Relaxed structures: AmOBr

Biaxial strain was applied to a sheet of AmOBr in its plane. Positive strain is tensile. Only the atoms relaxed in the strained cells.

A sheet of AmOBr, spin-polarized, relaxed in PBEsol+U:
6
Lattice="3.897 0 0 0 3.897 0 0 0 18.5333" pbc="T T F"
Br 0 1.949 6.413
Am 1.949 0 8.034
O 0 0 9.267
O 1.949 1.949 9.267
Am 0 1.949 10.5
Br 1.949 0 12.12

A sheet of AmOBr, spin-polarized, relaxed in r2SCAN:
6
Lattice="3.9205 0 0 0 3.9205 0 0 0 18.5333" pbc="T T F"
Br 0 1.96 6.395
Am 1.96 0 8.034
O 0 0 9.267
O 1.96 1.96 9.267
Am 0 1.96 10.499
Br 1.96 0 12.139

A sheet of AmOBr, +0.75% biaxial strain in its plane, spin-polarized, relaxed in PBEsol:
6
Lattice="3.8887 0 0 0 3.8887 0 0 0 18.5333" pbc="T T F"
Br 0 1.944 6.469
Am 1.944 0 8.065
O 0 0 9.267
O 1.944 1.944 9.267
Am 0 1.944 10.469
Br 1.944 0 12.065

A sheet of AmOBr, +0.75% biaxial strain in its plane, spin-polarized, relaxed in PBEsol+U:
6
Lattice="3.9251 0 0 0 3.9251 0 0 0 18.5333" pbc="T T F"
Br 0 1.963 6.434
Am 1.963 0 8.045
O 0 0 9.267
O 1.963 1.963 9.267
Am 0 1.963 10.488
Br 1.963 0 12.099

A sheet of AmOBr, +0.75% biaxial strain in its plane, spin-polarized, relaxed in r2SCAN:
6
Lattice="3.9498 0 0 0 3.9498 0 0 0 18.5333" pbc="T T F"
Br 0 1.975 6.416
Am 1.975 0 8.047
O 0 0 9.267
O 1.975 1.975 9.267
Am 0 1.975 10.486
Br 1.975 0 12.118

A sheet of AmOBr, +1.5% biaxial strain in its plane, spin-polarized, relaxed in PBEsol:
6
Lattice="3.9177 0 0 0 3.9177 0 0 0 18.5333" pbc="T T F"
Br 0 1.959 6.494
Am 1.959 0 8.081
O 0 0 9.267
O 1.959 1.959 9.267
Am 0 1.959 10.452
Br 1.959 0 12.04

A sheet of AmOBr, +1.5% biaxial strain in its plane, spin-polarized, relaxed in PBEsol+U:
6
Lattice="3.9543 0 0 0 3.9543 0 0 0 18.5333" pbc="T T F"
Br 0 1.977 6.456
Am 1.977 0 8.058
O 0 0 9.267
O 1.977 1.977 9.267
Am 0 1.977 10.475
Br 1.977 0 12.077

A sheet of AmOBr, +1.5% biaxial strain in its plane, spin-polarized, relaxed in r2SCAN:
6
Lattice="3.9792 0 0 0 3.9792 0 0 0 18.5333" pbc="T T F"
Br 0 1.99 6.437
Am 1.99 0 8.06
O 0 0 9.267
O 1.99 1.99 9.267
Am 0 1.99 10.474
Br 1.99 0 12.096

A sheet of AmOBr, +2.25% biaxial strain in its plane, spin-polarized, relaxed in PBEsol:
6
Lattice="3.9466 0 0 0 3.9466 0 0 0 18.5333" pbc="T T F"
Br 0 1.973 6.519
Am 1.973 0 8.099
O 0 0 9.267
O 1.973 1.973 9.267
Am 0 1.973 10.435
Br 1.973 0 12.014

A sheet of AmOBr, +2.25% biaxial strain in its plane, spin-polarized, relaxed in PBEsol+U:
6
Lattice="3.9835 0 0 0 3.9835 0 0 0 18.5333" pbc="T T F"
Br 0 1.992 6.478
Am 1.992 0 8.071
O 0 0 9.267
O 1.992 1.992 9.267
Am 0 1.992 10.462
Br 1.992 0 12.055

A sheet of AmOBr, +2.25% biaxial strain in its plane, spin-polarized, relaxed in r2SCAN:
6
Lattice="4.0086 0 0 0 4.0086 0 0 0 18.5333" pbc="T T F"
Br 0 2.004 6.459
Am 2.004 0 8.073
O 0 0 9.267
O 2.004 2.004 9.267
Am 0 2.004 10.46
Br 2.004 0 12.074
